Computed properties of Ti2TaVC4 (C2/m)

The starting structure is that of TiVC2 (R-3m), with 1/2 of the V replaced by Ta in one ordered arrangement.

Structure relaxed by PBEsol in the program GPAW. Relaxed separately: the machine-learned potential SevenNet-l3i5.

Computing times, on virtual CPUs of a shared server
Method | k-points | One run
PBEsol (GPAW) | 12×12×7 | 2.6 min on 8 CPUs
LAK (VASP) | 12×12×7 | not given
SevenNet-l3i5 | n/a | under 1 s on 1 CPU
One run is the wall time to compute the 8-atom cell from scratch, at fixed geometry with those k-points, plus any analysis of its bands, orbitals and charges, which differs between methods.

The density of states is a broadened average over interpolated bands, and can be 20% or more from the value at the Fermi level itself. The formation energy's elemental references include diamond-cubic C.

Property | PBEsol | SevenNet-l3i5
Formation energy (eV/atom) | −0.761 | −0.746
Volume per atom (Å³) | 9.94 | 10.24
Bulk modulus (GPa) | n/a | 270
Density of states at E_F (states/eV per atom) | 0.37 | n/a

It has no band gap in PBEsol, and the states at the Fermi level are mainly V d and Ti d. The tight-binding model GFN1-xTB disagrees on the volume per atom, giving 8.66 Å³.

At 0 K, SevenNet-l3i5 finds no imaginary vibration in a supercell of 64 atoms.

The crystal is monoclinic (C2/m). Its primitive cell in extended XYZ format, in Å:
8
Lattice="1.5221 5.0441 0.0003 -1.5221 5.0441 0.0003 0 -0.9011 5.1792" pbc="T T T"
C 0 5.492 4.566
C 0 8.25 3.274
C 0 0.937 1.906
C 0 3.696 0.614
Ti 0 1.838 3.902
Ti 0 7.35 1.278
V 0 0 0
Ta 0 4.594 2.59